Computed properties of Zr2MnRh (Cmmm)

This crystal was built from Zr2MnRh (P4/mmm) by rearranging the Mn and Rh atoms into a pattern of space group Cmmm.

How was it computed?
The geometry is from r2SCAN (VASP, 500 eV cutoff) under symmetry constraints. Single-point runs followed with AM05 (VASP). Values from PBEsol (GPAW) and the machine-learned potential MACE-MPA-0 follow a separate relaxation.

Computing times, on virtual CPUs of a shared AMD EPYC server
Method | k-points | One run
r2SCAN (VASP) | 7×7×12 | not given
r2SCAN (GPAW) | 7×7×12 | 14 min on 8 CPUs
PBEsol (GPAW) | 7×7×12 | 4.1 min on 8 CPUs
AM05 (VASP) | 7×7×12 | not given
MACE-MPA-0 | n/a | under 1 s on 1 CPU
PBEsol+DMFT (w2dynamics) | 10×6×6 | not given
One run is the wall time to compute the 8-atom cell from scratch, at fixed geometry with those k-points, plus any analysis of its bands, orbitals and charges, which differs between methods. DMFT's k-points and times are for primitive cells, which can have fewer atoms, and one run covers its bands and all the iterations of its loop.

The properties listed below are for a state with no moment on Mn. The formation energy's elemental references include antiferromagnetic fcc Mn. The density of states is a broadened average over interpolated bands, and can be 20% or more from the value at the Fermi level itself.

Where are the atoms?
The crystal is orthorhombic (Cmmm). Its primitive cell in extended XYZ format, in Å:
8
Lattice="0 3.2225 6.4137 0 3.2225 -6.4137 -3.2566 0 0" pbc="T T T"
Mn -1.628 1.611 0
Mn -1.628 1.611 3.207
Rh -1.628 4.834 0.004
Rh -1.628 4.834 3.203
Zr 0 3.305 -4.81
Zr 0 3.14 1.603
Zr 0 3.222 -1.603
Zr 0 3.222 4.81

What does the calculation predict?
Method | Formation energy (eV/atom) | Volume per atom (Å³) | Bulk modulus (GPa) | Density of states at E_F (states/eV per atom)
r2SCAN | −0.427 | 16.83 | n/a | 0.34
PBEsol | −0.482 | 16.37 | n/a | 0.44
MACE-MPA-0 | −0.468 | 17.09 | 130 | n/a
AM05 | n/a | n/a | n/a | 0.46

It has no band gap in r2SCAN, and the states at the Fermi level are mainly Zr d, Mn d and Rh d. Dynamical mean-field theory (PBEsol+DMFT in w2dynamics; U = 6 eV and J = 0.76 eV on Mn d; U = 4.5 eV and J = 0.67 eV on Rh d) describes the paramagnet at 600 K. Such results depend on U and J. The paramagnet is a Fermi liquid. It has a mass enhancement of 1.2 and no large unscreened d moment.

What is known of its stability?
At 0 K, MACE-MPA-0 finds no imaginary vibration in a supercell of 32 atoms.